Relaxed structures: MgHgTe2

Hydrostatic pressure was applied to MgHgTe2. The atoms and the lattice relaxed at each pressure.

MgHgTe2 (I-42d), relaxed in AM05 (Quantum ESPRESSO):
{"group": "I-42d", "cell": {"a": 6.496, "c": 13.084}, "sites": [["Hg", "4b", 0, 0, 0.5], ["Mg", "4a", 0, 0, 0], ["Te", "8d", 0.2449, 0.75, 0.125]]}

MgHgTe2 (I-42d), relaxed in r2SCAN+SOC (our DFT code):
{"group": "I-42d", "cell": {"a": 6.49, "c": 13.076}, "sites": [["Hg", "4b", 0, 0, 0.5], ["Mg", "4a", 0, 0, 0], ["Te", "8d", 0.2441, 0.75, 0.125]]}

MgHgTe2 (I-42d), at 1 GPa, relaxed in r2SCAN (our DFT code):
{"group": "I-42d", "cell": {"a": 6.447, "c": 13.0}, "sites": [["Hg", "4b", 0, 0, 0.5], ["Mg", "4a", 0, 0, 0], ["Te", "8d", 0.2423, 0.75, 0.125]]}

MgHgTe2 (I-42d), at 1 GPa, relaxed in PBEsol (our DFT code):
{"group": "I-42d", "cell": {"a": 6.401, "c": 12.918}, "sites": [["Hg", "4b", 0, 0, 0.5], ["Mg", "4a", 0, 0, 0], ["Te", "8d", 0.2448, 0.75, 0.125]]}

MgHgTe2 (I-42d), at 1 GPa, relaxed in r2SCAN+SOC (our DFT code):
{"group": "I-42d", "cell": {"a": 6.435, "c": 12.98}, "sites": [["Hg", "4b", 0, 0, 0.5], ["Mg", "4a", 0, 0, 0], ["Te", "8d", 0.2436, 0.75, 0.125]]}

MgHgTe2 (I-42d), at 1 GPa, relaxed in HSE06 (our DFT code):
{"group": "I-42d", "cell": {"a": 6.444, "c": 12.978}, "sites": [["Hg", "4b", 0, 0, 0.5], ["Mg", "4a", 0, 0, 0], ["Te", "8d", 0.2433, 0.75, 0.125]]}

MgHgTe2 (I-42d), at 2 GPa, relaxed in r2SCAN (our DFT code):
{"group": "I-42d", "cell": {"a": 6.397, "c": 12.914}, "sites": [["Hg", "4b", 0, 0, 0.5], ["Mg", "4a", 0, 0, 0], ["Te", "8d", 0.2418, 0.75, 0.125]]}

MgHgTe2 (I-42d), at 2 GPa, relaxed in PBEsol (our DFT code):
{"group": "I-42d", "cell": {"a": 6.351, "c": 12.836}, "sites": [["Hg", "4b", 0, 0, 0.5], ["Mg", "4a", 0, 0, 0], ["Te", "8d", 0.2441, 0.75, 0.125]]}

MgHgTe2 (I-42d), at 2 GPa, relaxed in r2SCAN+SOC (our DFT code):
{"group": "I-42d", "cell": {"a": 6.386, "c": 12.895}, "sites": [["Hg", "4b", 0, 0, 0.5], ["Mg", "4a", 0, 0, 0], ["Te", "8d", 0.243, 0.75, 0.125]]}

MgHgTe2 (I-42d), at 2 GPa, relaxed in HSE06 (our DFT code):
{"group": "I-42d", "cell": {"a": 6.395, "c": 12.891}, "sites": [["Hg", "4b", 0, 0, 0.5], ["Mg", "4a", 0, 0, 0], ["Te", "8d", 0.2428, 0.75, 0.125]]}

MgHgTe2 (I-42d), at 3 GPa, relaxed in r2SCAN (our DFT code):
{"group": "I-42d", "cell": {"a": 6.351, "c": 12.838}, "sites": [["Hg", "4b", 0, 0, 0.5], ["Mg", "4a", 0, 0, 0], ["Te", "8d", 0.2414, 0.75, 0.125]]}

MgHgTe2 (I-42d), at 3 GPa, relaxed in PBEsol (our DFT code):
{"group": "I-42d", "cell": {"a": 6.304, "c": 12.766}, "sites": [["Hg", "4b", 0, 0, 0.5], ["Mg", "4a", 0, 0, 0], ["Te", "8d", 0.2435, 0.75, 0.125]]}

MgHgTe2 (I-42d), at 3 GPa, relaxed in AM05 (Quantum ESPRESSO):
{"group": "I-42d", "cell": {"a": 6.338, "c": 12.819}, "sites": [["Hg", "4b", 0, 0, 0.5], ["Mg", "4a", 0, 0, 0], ["Te", "8d", 0.2428, 0.75, 0.125]]}

MgHgTe2 (I-42d), at 3 GPa, relaxed in r2SCAN+SOC (our DFT code):
{"group": "I-42d", "cell": {"a": 6.34, "c": 12.821}, "sites": [["Hg", "4b", 0, 0, 0.5], ["Mg", "4a", 0, 0, 0], ["Te", "8d", 0.2425, 0.75, 0.125]]}

MgHgTe2 (I-42d), at 3 GPa, relaxed in HSE06 (our DFT code):
{"group": "I-42d", "cell": {"a": 6.349, "c": 12.814}, "sites": [["Hg", "4b", 0, 0, 0.5], ["Mg", "4a", 0, 0, 0], ["Te", "8d", 0.2423, 0.75, 0.125]]}
